Crystal record: Ge2Sb2SeS4 (Cm)

This crystal was modelled from Ge2Sb2Te5 (Cm) by replacing Te by Se, then replacing 80% of the Se by S in an ordered pattern.

Method
Structure relaxed by LDA in the program VASP. Relaxed separately: the machine-learned potential MACE-MPA-0.

Computing times, on virtual CPUs of a shared server
Method | k-points | Work | Runs | Total CPU time
LDA (VASP) | 5×5×4 | 5 cells of 9 atoms, relaxed | 86 | 3.2 h
r2SCAN+rVV10 (VASP) | 5×5×4 | 5 cells of 9 atoms, fixed geometry | 26 | 88 min
HSE06 (VASP) | 3×3×2 | 5 cells of 9 atoms, fixed geometry | 10 | 1.8 h
MACE-MPA-0 | n/a | 5 cells of 9 atoms, relaxed, some with phonons | 231 | 1.3 min
This crystal was computed as one of a series. A total includes any relaxation, mostly from another method's geometry, and further runs for band edges, spin states, other properties or references, whose cells and meshes can differ.

A machine-learned potential finds that this structure, once disturbed, distorts and gains at least 6 meV per atom. The formation energy's elemental references include the S8 molecule.

Structure
The crystal is monoclinic (Cm). Its primitive cell in fractional coordinates:
a, b, c = 6.665, 6.665, 8.703 Å; α, β, γ = 130.52°, 130.52°, 48°
Ge 0.5049 0.5049 0.0219
Ge 0.2866 0.2866 0.1908
Sb 0.1097 0.1097 0.4256
Sb 0.9126 0.9126 0.5982
S 0.3922 0.3922 0.5809
S 0.205 0.205 0.8019
S 0.7948 0.7948 0.2015
S 0.5963 0.5963 0.3809
Se 0.9978 0.9978 0.9983

Sb has 5 S at 2.58 to 2.84 and 1 Se at 2.84 to 2.91 Å.

Properties
Property | Method and value
Formation energy (eV/atom) | LDA gives −0.291, MACE-MPA-0 gives −0.199
Volume per atom (Å³) | LDA gives 22.44, MACE-MPA-0 gives 26.31

It has no band gap in LDA.

Stability
At 0 K, MACE-MPA-0 finds it unstable, with imaginary vibration at the zone centre (down to 101i cm⁻¹).